Relaxed structures: TiZr2TaSe8

One point defect at a time was put into TiZr2TaSe8: Se vacancy (site 3 of 4); Se vacancy (site 4 of 4). The perfect cell has 24 atoms. Its lattice was held, and the atoms relaxed.

TiZr2TaSe8 (C2/m), relaxed in r2SCAN+D3(BJ):
{"group": "C2/m", "cell": {"a": 25.375, "b": 3.653, "c": 6.329, "beta": 104.41}, "sites": [["Se", "4i", 0.0613, 0.5, 0.8949], ["Se", "4i", 0.0625, 0, 0.3945], ["Se", "4i", 0.1838, 0, 0.8508], ["Se", "4i", 0.1839, 0.5, 0.3506], ["Ta", "2d", 0, 0.5, 0.5], ["Ti", "2a", 0, 0, 0], ["Zr", "4i", 0.25, 0.5, 0.7501]]}

TiZr2TaSe8 (C2/m), relaxed in rVV10:
{"group": "C2/m", "cell": {"a": 25.501, "b": 3.695, "c": 6.403, "beta": 104.5}, "sites": [["Se", "4i", 0.0622, 0.5, 0.8961], ["Se", "4i", 0.0636, 0, 0.3952], ["Se", "4i", 0.1829, 0, 0.8499], ["Se", "4i", 0.183, 0.5, 0.3497], ["Ta", "2d", 0, 0.5, 0.5], ["Ti", "2a", 0, 0, 0], ["Zr", "4i", 0.2499, 0.5, 0.7501]]}

A neutral Se vacancy (site 3 of 4) in TiZr2TaSe8 (C2/m), 24-atom cell, relaxed in r2SCAN+D3(BJ):
23
Lattice="0 7.3055 0 1.5819 3.6527 -6.1276 -11.1089 -1.8264 -6.1289" pbc="T T T"
Ti -9.482 5.748 -11.968
Ti -9.488 8.859 -11.966
Se -8.46 3.65 -10.91
Se -7.941 7.304 -10.894
Ta -10.179 7.309 -9.681
Ta -10.333 3.657 -9.094
Se -5.667 5.468 -9.087
Se -5.663 9.143 -9.091
Se -9.313 1.718 -7.832
Se -9.315 5.588 -7.83
Zr -4.334 3.652 -7.66
Zr -4.372 7.307 -7.667
Se -3.049 1.819 -6.233
Se -3.045 5.487 -6.242
Se -6.442 3.656 -6.042
Se -6.467 7.303 -6.026
Zr -5.156 1.827 -4.602
Zr -5.143 5.479 -4.598
Se -0.514 3.687 -4.483
Se -0.509 7.271 -4.485
Se -3.827 0.004 -3.176
Se -3.842 3.65 -3.169
Se -1.203 5.476 -1.334

A neutral Se vacancy (site 3 of 4) in TiZr2TaSe8 (C2/m), 24-atom cell, relaxed in rVV10:
23
Lattice="0 7.3909 0 1.6009 3.6954 -6.1992 -11.154 -1.8477 -6.1777" pbc="T T T"
Ti -9.534 5.845 -12.096
Ti -9.535 8.938 -12.091
Se -8.441 3.697 -11.058
Se -7.946 7.389 -10.964
Ta -10.179 7.396 -9.693
Se -5.701 5.528 -9.181
Se -5.694 9.253 -9.186
Se -9.343 1.764 -7.87
Se -9.351 5.628 -7.874
Zr -4.336 3.695 -7.732
Zr -4.382 7.392 -7.743
Se -3.034 1.838 -6.292
Se -3.024 5.552 -6.3
Se -6.484 3.699 -6.104
Se -6.509 7.387 -6.089
Zr -5.174 1.847 -4.642
Zr -5.159 5.543 -4.636
Se -0.553 3.696 -4.517
Se -0.543 7.393 -4.516
Se -3.819 0.005 -3.196
Se -3.836 3.691 -3.189
Ta 0.815 5.535 -3.159
Se -1.206 5.544 -1.364

A neutral Se vacancy (site 4 of 4) in TiZr2TaSe8 (C2/m), 24-atom cell, relaxed in r2SCAN+D3(BJ):
23
Lattice="0 7.3055 0 1.5819 3.6527 -6.1276 -11.1089 -1.8264 -6.1289" pbc="T T T"
Se -8.326 3.648 -10.861
Se -8.329 7.31 -10.864
Ta -10.304 3.654 -9.189
Ta -10.307 7.304 -9.189
Se -5.679 5.479 -9.09
Se -5.677 9.132 -9.09
Se -9.082 1.826 -7.777
Se -9.092 5.479 -7.772
Zr -4.385 3.653 -7.666
Zr -4.386 7.305 -7.669
Se -3.063 1.81 -6.227
Se -3.062 5.496 -6.228
Ti -11.1 1.828 -6.124
Ti 1.568 3.651 -6.128
Se -6.466 3.653 -6.023
Se -6.484 7.305 -6.028
Zr -5.177 1.828 -4.6
Zr -5.175 5.478 -4.6
Se -0.434 3.653 -4.465
Se -0.419 7.305 -4.473
Se -3.843 0.001 -3.187
Se -1.192 1.835 -1.398
Se -1.194 5.47 -1.398

A neutral Se vacancy (site 4 of 4) in TiZr2TaSe8 (C2/m), 24-atom cell, relaxed in rVV10:
23
Lattice="0 7.3909 0 1.6009 3.6954 -6.1992 -11.154 -1.8477 -6.1777" pbc="T T T"
Ti -9.547 5.546 -12.373
Se -8.328 3.69 -10.967
Se -8.331 7.396 -10.968
Ta -10.34 3.697 -9.274
Ta -10.345 7.389 -9.277
Se -5.706 5.547 -9.189
Se -5.704 9.234 -9.189
Se -9.092 1.848 -7.839
Se -9.103 5.543 -7.834
Zr -4.375 3.695 -7.739
Zr -4.401 7.391 -7.734
Se -3.041 1.83 -6.284
Se -3.04 5.562 -6.285
Ti 1.578 3.693 -6.202
Se -6.503 3.696 -6.076
Se -6.521 7.39 -6.086
Zr -5.193 1.838 -4.648
Zr -5.192 5.553 -4.648
Se -0.456 3.696 -4.523
Se -0.438 7.39 -4.532
Se -3.829 0.001 -3.209
Se -1.221 1.858 -1.417
Se -1.223 5.532 -1.418
